Relaxed structures: Co2FeSi

In Co2FeSi, one Fe atom in 8 was replaced by V, Ni or Ru. All runs used one cell of 32 atoms, in which the atoms and the lattice relaxed.

V substituting for Fe in Co2FeSi (Fm-3m), 1 in 8, spin-polarized, relaxed in PBEsol (VASP):
{"group": "Fm-3m", "cell": {"a": 11.115}, "sites": [["Co", "32f", 0.1245, 0.1245, 0.3755], ["Co", "32f", 0.1259, 0.1259, 0.1259], ["Fe", "4b", 0, 0, 0.5], ["Fe", "24d", 0, 0.25, 0.25], ["Si", "8c", 0.25, 0.25, 0.25], ["Si", "24e", 0, 0, 0.249], ["V", "4a", 0, 0, 0]]}

Ni substituting for Fe in Co2FeSi (Fm-3m), 1 in 8, spin-polarized, relaxed in PBEsol (VASP):
{"group": "Fm-3m", "cell": {"a": 11.08}, "sites": [["Co", "32f", 0.1241, 0.1241, 0.3759], ["Co", "32f", 0.1276, 0.1276, 0.1276], ["Fe", "4b", 0, 0, 0.5], ["Fe", "24d", 0, 0.25, 0.25], ["Ni", "4a", 0, 0, 0], ["Si", "8c", 0.25, 0.25, 0.25], ["Si", "24e", 0, 0, 0.2449]]}

Ru substituting for Fe in Co2FeSi (Fm-3m), 1 in 8, spin-polarized, relaxed in PBEsol (VASP):
{"group": "Fm-3m", "cell": {"a": 11.133}, "sites": [["Co", "32f", 0.1238, 0.1238, 0.3762], ["Co", "32f", 0.1295, 0.1295, 0.1295], ["Fe", "4b", 0, 0, 0.5], ["Fe", "24d", 0, 0.25, 0.25], ["Ru", "4a", 0, 0, 0], ["Si", "8c", 0.25, 0.25, 0.25], ["Si", "24e", 0, 0, 0.2455]]}

Ru substituting for Fe in Co2FeSi (Fm-3m), 1 in 8, spin-polarized, relaxed in r2SCAN (VASP):
{"group": "Fm-3m", "cell": {"a": 11.237}, "sites": [["Co", "32f", 0.1249, 0.1249, 0.3751], ["Co", "32f", 0.127, 0.127, 0.127], ["Fe", "4b", 0, 0, 0.5], ["Fe", "24d", 0, 0.25, 0.25], ["Ru", "4a", 0, 0, 0], ["Si", "8c", 0.25, 0.25, 0.25], ["Si", "24e", 0, 0, 0.2508]]}
